C20H12As4S4 (C2/c)

C20H12As4S4 was modelled from C20H12N4S4 (C2/c) by replacing N by As.

Method
Structure relaxed by r2SCAN+D3(BJ) in our DFT code. Relaxed separately: the hybrid HSE06+D3(BJ) (our DFT code).

Computing times, on virtual CPUs of a shared AMD EPYC server
Method | k-points | One run
r2SCAN+D3(BJ) (our DFT code) | 3×3×1 | 66 s on 4 CPUs
r2SCAN+D3(BJ)-ATM (our DFT code) | 3×3×1 | 49 s on 8 CPUs
DD-RSH-CAM (VASP) | 2×2×1 | not given
HSE06+D3(BJ) (our DFT code) | 2×2×1 | 71 s on 4 CPUs
One run is the wall time to compute the 80-atom cell from scratch, at fixed geometry with those k-points, plus any analysis of its bands, orbitals and charges, which differs between methods. One run of DD-RSH-CAM (VASP) leaves out the run for its permittivity. Semilocal runs correct the energies, forces and stresses of HSE06+D3(BJ) (our DFT code) for a coarse k-mesh, and a single run's time leaves them out.

An atom moved by 1.5 Å as the cell relaxed, so its bonds may not be those that it was built with. The cell's proportions changed by 25% as it relaxed. The formation energy's elemental references include diamond-cubic C and the S8 molecule. HSE06+D3(BJ) (our DFT code): In tests on layered crystals, this functional made a layer's own lattice about 1% too small, and put the layers about 3% too close. The HSE06+D3(BJ) k-mesh is coarse, which can put its gap about 0.05 eV off.

Structure
data_C20H12As4S4
_symmetry_space_group_name_H-M 'C2/c'
_symmetry_Int_Tables_number 15
_cell_length_a 11.751
_cell_length_b 9.34
_cell_length_c 20.205
_cell_angle_alpha 90
_cell_angle_beta 101.6
_cell_angle_gamma 90
loop_
_atom_site_label
_atom_site_fract_x
_atom_site_fract_y
_atom_site_fract_z
H1 0.1797 0.1443 0.1122
H2 0.0374 0.2684 0.4922
H3 0.4346 0.2094 0.2921
H4 0.4273 0.0198 0.1267
H5 0.4219 0.0289 0.0389
H6 0.0436 0.4531 0.0931
C1 0.2829 0.3793 0.0733
C2 0.3269 0.4997 0.0434
C3 0.1623 0.0089 0.0267
C4 0.1938 0.1354 0.0609
C5 0.2436 0.2535 0.0339
C6 0.1208 0.1075 0.564
C7 0.0642 0.2349 0.5441
C8 0.0369 0.6818 0.0974
C9 0.0726 0.748 0.1586
C10 0.479 0.0389 0.0884
As1 0.2769 0.3715 0.1658
As2 0.1293 0.1673 0.4057
S1 0.1611 0.0869 0.3108
S2 0.1396 0.0928 0.6515

Properties
Property | Method and value
Band gap (eV) | r2SCAN+D3(BJ) gives 1.14, HSE06+D3(BJ) gives 1.53
Formation energy (eV/atom) | r2SCAN+D3(BJ) gives 0.055, HSE06+D3(BJ) gives 0.108
Volume per atom (Å³) | r2SCAN+D3(BJ) gives 13.58, HSE06+D3(BJ) gives 13.33
Bulk modulus (GPa) | r2SCAN+D3(BJ) gives 9, HSE06+D3(BJ) gives 9

In r2SCAN+D3(BJ) the gap is nearly direct; the valence edge is mainly C p and As p; the conduction edge is mainly As p, C p and S p. The hybrid DD-RSH-CAM in the program VASP disagrees on the band gap, giving 2.05 eV. VdW-DF2 in the program VASP disagrees on the volume per atom, giving 14.68 Å³.

Stability
At 0 K, rVV10 in our DFT code finds no imaginary vibration at the zone centre. In r2SCAN+D3(BJ) it is unstable against its elements.